Relaxed structures: SnGe2Te3

A uniaxial stress strained SnGe2Te3 along [11-20]. Positive strain is tensile. Indices refer to the conventional cell of the ordered crystal (P-3m1). On the cubic axes of the simpler crystal in which Ge and Sn aren't told apart, [11-20] is of the type <110>. The atoms and the rest of the lattice relaxed, so that the only stress is the imposed one.

SnGe2Te3 (P-3m1), unstable to distortion according to a learned potential, relaxed in PBEsol:
{"group": "P-3m1", "cell": {"a": 4.26, "c": 10.469}, "sites": [["Ge", "2d", "1/3", "2/3", 0.8413], ["Sn", "1b", 0, 0, 0.5], ["Te", "1a", 0, 0, 0], ["Te", "2d", "1/3", "2/3", 0.3167]]}

SnGe2Te3 (P-3m1), +1.5% uniaxial strain along [11-20], relaxed in PBEsol:
{"group": "C2/m", "cell": {"a": 7.359, "b": 4.324, "c": 10.414, "beta": 90.43}, "sites": [["Ge", "4i", 0.1669, 0.5, 0.1587], ["Sn", "2c", 0, 0, 0.5], ["Te", "2a", 0, 0, 0], ["Te", "4i", 0.1665, 0.5, 0.6832]]}

SnGe2Te3 (P-3m1), +3% uniaxial strain along [11-20], relaxed in PBEsol:
{"group": "C2/m", "cell": {"a": 7.341, "b": 4.388, "c": 10.36, "beta": 90.84}, "sites": [["Ge", "4i", 0.1671, 0.5, 0.1588], ["Sn", "2c", 0, 0, 0.5], ["Te", "2a", 0, 0, 0], ["Te", "4i", 0.1662, 0.5, 0.683]]}

SnGe2Te3 (P-3m1), +4.5% uniaxial strain along [11-20], relaxed in PBEsol:
{"group": "C2/m", "cell": {"a": 7.325, "b": 4.451, "c": 10.307, "beta": 91.22}, "sites": [["Ge", "4i", 0.1674, 0.5, 0.1589], ["Sn", "2c", 0, 0, 0.5], ["Te", "2a", 0, 0, 0], ["Te", "4i", 0.1661, 0.5, 0.6828]]}

SnGe2Te3 (P-3m1), +4.5% uniaxial strain along [11-20], other dimensions held, relaxed in PBEsol:
{"group": "C2/m", "cell": {"a": 7.378, "b": 4.451, "c": 10.469, "beta": 90.0}, "sites": [["Ge", "4i", 0.1671, 0.5, 0.1589], ["Sn", "2c", 0, 0, 0.5], ["Te", "2a", 0, 0, 0], ["Te", "4i", 0.1666, 0.5, 0.6829]]}
